Relaxed structures: InGaAl3P5

One point defect at a time was put into InGaAl3P5: P vacancy (site 4 of 5); In interstitial. The perfect cell has 30 atoms. Its lattice was held, and the atoms relaxed.

A neutral P vacancy (site 4 of 5) in InGaAl3P5 (Cm), 30-atom cell, spin-polarized, relaxed in r2SCAN (VASP):
29
Lattice="5.8858 -3.3982 0 5.8856 3.3979 0 -1.9619 1.1327 16.0718" pbc="T T T"
In 3.906 0.05 0.093
In 7.848 -0.001 0.052
In 11.72 -0.01 0.093
P 7.828 0.011 2.614
P 3.876 0.093 2.67
P 5.781 3.393 2.67
Ga 5.842 -1.103 3.315
Ga 7.8 2.288 3.315
Ga 3.817 2.327 3.741
P 5.914 -1.154 5.676
P 1.994 -1.147 5.676
Al 9.835 1.047 6.332
Al 2.048 1.154 6.332
Al 5.923 1.111 6.432
P 2.027 1.135 8.733
P 9.84 1.074 8.733
P 5.91 1.118 8.799
Al 0.045 -0.006 9.543
Al 3.952 -0.036 9.543
Al 7.884 -0.021 9.574
P 0.018 0.001 11.936
P 3.933 -0.016 11.936
P 7.855 -0.004 11.963
Al 1.972 -1.129 12.748
Al 5.888 -1.143 12.748
Al 3.936 2.258 12.728
P 1.95 -1.094 15.117
P 5.846 -1.141 15.117
P 3.916 2.27 15.098

A neutral P vacancy (site 4 of 5) in InGaAl3P5 (Cm), 30-atom cell, spin-polarized, relaxed in PBEsol (VASP):
29
Lattice="5.8778 -3.3935 -0.0002 5.8778 3.3936 -0.0001 -1.9596 1.1314 16.0374" pbc="T T T"
In 3.915 0.042 0.094
In 7.854 -0.01 0.079
In 5.84 3.376 0.094
P 7.865 -0.016 2.64
P 3.906 0.067 2.659
P 5.814 3.371 2.659
Ga 5.866 -1.123 3.316
Ga 7.824 2.268 3.316
Ga 3.889 2.28 3.724
P 1.97 -1.135 5.669
P 5.886 -1.138 5.669
Al 9.803 1.027 6.32
Al 2.053 1.177 6.32
Al 5.829 1.159 6.354
P 1.997 1.146 8.717
P 5.865 1.139 8.739
P 9.803 1.091 8.717
Al 0.019 0.004 9.519
Al 3.925 -0.019 9.519
Al 7.84 -0.002 9.536
P 0.011 0.005 11.914
P 3.92 -0.012 11.914
P 7.833 0.003 11.933
Al 1.962 -1.126 12.725
Al 5.874 -1.136 12.725
Al 3.925 2.259 12.701
P 1.955 -1.101 15.098
P 5.849 -1.142 15.098
P 3.928 2.257 15.078

A neutral In interstitial in InGaAl3P5 (Cm), 30-atom cell, relaxed in r2SCAN (VASP):
31
Lattice="5.8858 -3.3982 0 5.8856 3.3979 0 -1.9619 1.1327 16.0718" pbc="T T T"
In 3.855 0.388 0.043
In 7.88 0.404 0.038
In 5.883 -2.88 0.244
P 3.957 0.132 2.567
P 7.889 0.151 2.568
P 0.034 0.187 2.704
Ga 3.944 2.382 3.331
Ga 2 -0.998 3.353
Ga 5.922 -0.956 3.386
P 1.978 -1.113 5.697
P 5.911 -1.089 5.721
P 3.936 2.259 5.666
Al 1.975 1.139 6.445
Al 9.828 1.113 6.367
Al 5.899 1.153 6.458
P 9.807 0.998 8.69
P 1.951 1.031 8.802
P 5.879 1.041 8.81
Al 3.911 -0.148 9.443
Al 7.854 -0.097 9.515
Al 5.858 3.3 9.536
P 3.901 -1.058 11.604
P 7.73 -0.273 11.871
P 5.954 3.122 11.896
Al 5.959 -1.497 12.699
Al 7.736 1.896 12.695
Al 3.891 3.29 12.98
In 3.893 0.68 13.385
P 2.019 -0.765 14.978
P 5.812 -0.754 14.976
P 3.909 2.814 15.299

A neutral In interstitial in InGaAl3P5 (Cm), 30-atom cell, relaxed in PBEsol (VASP):
31
Lattice="5.8778 -3.3935 -0.0002 5.8778 3.3936 -0.0001 -1.9596 1.1314 16.0374" pbc="T T T"
In 3.809 0.283 0.026
In 7.935 0.299 0.03
In 5.878 -2.97 0.24
P 3.923 0.137 2.548
P 7.865 0.153 2.556
P 0.011 0.193 2.707
Ga 1.981 -0.993 3.332
Ga 3.918 2.381 3.32
Ga 5.896 -0.942 3.361
P 1.961 -1.104 5.672
P 5.884 -1.074 5.695
P 3.918 2.254 5.654
Al 9.801 1.118 6.341
Al 1.95 1.146 6.426
Al 5.887 1.163 6.449
P 9.791 1.034 8.67
P 1.928 1.058 8.785
P 5.892 1.072 8.802
Al 3.91 -0.09 9.391
Al 7.865 -0.073 9.524
Al 5.835 3.326 9.543
P 3.914 -1.034 11.532
P 7.848 -0.338 11.883
P 5.862 3.06 11.902
Al 5.986 -1.487 12.628
Al 7.722 1.895 12.625
In 3.91 0.807 13.248
Al 3.91 3.584 13.164
P 2.048 -0.844 14.923
P 5.786 -0.834 14.926
P 3.911 2.659 15.341
